Crystal record: Hf5Rh (C2/m)

This crystal was derived from Ta5Rh (C2/m) by replacing Ta by Hf.

How was it computed?
We optimised the atoms and lattice with plane-wave r2SCAN in VASP, keeping the symmetry. We then ran optPBE-vdW (VASP) on the result. For comparison we relaxed it with PBEsol (VASP) and the machine-learned potential MACE-MPA-0.

Computing times, on virtual CPUs of a shared Intel Xeon server
Method | k-points | One run
r2SCAN (VASP) | 12×12×6 | not given
r2SCAN (GPAW) | 12×12×6 | 11 min on 8 CPUs
PBEsol (VASP) | 12×12×6 | not given
optPBE-vdW (VASP) | 12×12×6 | not given
MACE-MPA-0 | n/a | under 1 s on 1 CPU
PBEsol+DMFT (w2dynamics) | 10×10×6 | not given
One run is the wall time to compute the 6-atom cell from scratch, at fixed geometry with those k-points, plus any analysis of its bands, orbitals and charges, which differs between methods. DMFT's k-points and times are for primitive cells, which can have fewer atoms, and one run covers its bands and all the iterations of its loop.

optPBE-vdW is a nonlocal van der Waals functional whose exchange was fitted to molecular dimers. The density of states is a broadened average over interpolated bands, and can be 20% or more from the value at the Fermi level itself.

Where are the atoms?
The crystal is monoclinic (C2/m). Its primitive cell in extended XYZ format, in Å:
6
Lattice="5.3784 -1.6419 -0.1464 5.3784 1.6419 -0.1464 -2.3451 0 6.9953" pbc="T T T"
Rh -1.173 0 3.498
Hf 0 0 0
Hf 3.07 0 1.171
Hf 5.342 0 5.532
Hf 2.348 0 4.384
Hf 6.064 0 2.318

What does the calculation predict?
Method | Formation energy (eV/atom) | Volume per atom (Å³) | Bulk modulus (GPa) | Density of states at E_F (states/eV per atom)
r2SCAN | −0.278 | 20.40 | n/a | 0.96
PBEsol | −0.267 | 19.74 | n/a | 1.07
MACE-MPA-0 | −0.288 | 20.49 | 137 | n/a
optPBE-vdW | n/a | n/a | n/a | 1.05

It has no band gap in r2SCAN, and the states at the Fermi level are mainly Hf d. Dynamical mean-field theory (PBEsol+DMFT in w2dynamics; U = 4.5 eV and J = 0.67 eV on Rh d) describes the paramagnet at 600 K. Such results depend on U and J. The paramagnet is a Fermi liquid. It has a mass enhancement of 1.0 and no large unscreened d moment.

What is known of its stability?
At 0 K, MACE-MPA-0 finds no imaginary vibration in a supercell of 48 atoms.